Co2PdNi2 (R3m)

The starting structure is that of Ni (Fm-3m), with 1/5 of the Ni replaced by Pd and 2/5 of the Ni replaced by Co in one ordered arrangement.

Method
PBEsol: plane-wave DFT (our DFT code), gave the structure
SevenNet-l3i5: machine-learned potential, relaxed for itself
r2SCAN: meta-GGA DFT (VASP), at the PBEsol geometry

Computing times, on virtual CPUs of a shared AMD EPYC server
Method | k-points | One run
PBEsol (our DFT code) | 17×17×17 | 3.2 min on 2 CPUs
TM (VASP) | 17×17×17 | not given
r2SCAN (VASP) | 17×17×17 | not given
SevenNet-l3i5 | n/a | under 1 s on 1 CPU
One run is the wall time to compute the 5-atom cell from scratch, at fixed geometry with those k-points, plus any analysis of its bands, orbitals and charges, which differs between methods.

The density of states is a broadened average over interpolated bands, and can be 20% or more from the value at the Fermi level itself. The spins were started parallel, and another order may lie lower.

Structure
data_Co2PdNi2
_symmetry_space_group_name_H-M 'R3m'
_symmetry_Int_Tables_number 160
_cell_length_a 2.537
_cell_length_b 2.537
_cell_length_c 30.697
_cell_angle_alpha 90
_cell_angle_beta 90
_cell_angle_gamma 120
loop_
_atom_site_label
_atom_site_fract_x
_atom_site_fract_y
_atom_site_fract_z
Co1 0 0 0.9991
Co2 0 0 0.2042
Ni1 0 0 0.3954
Ni2 0 0 0.6012
Pd1 0 0 0.8001

Properties
Property | PBEsol | SevenNet-l3i5 | r2SCAN
Formation energy (eV/atom) | 0.082 | 0.078 | n/a
Bulk modulus (GPa) | 225 | 191 | n/a
Density of states within 0.4 eV of E_F (states/eV per atom) | 1.21 | n/a | 1.02
Shear modulus (GPa) | 105 | 78 | n/a

Stability
At 0 K, PBEsol finds no imaginary vibration at the zone centre. In PBEsol it is unstable against its elements.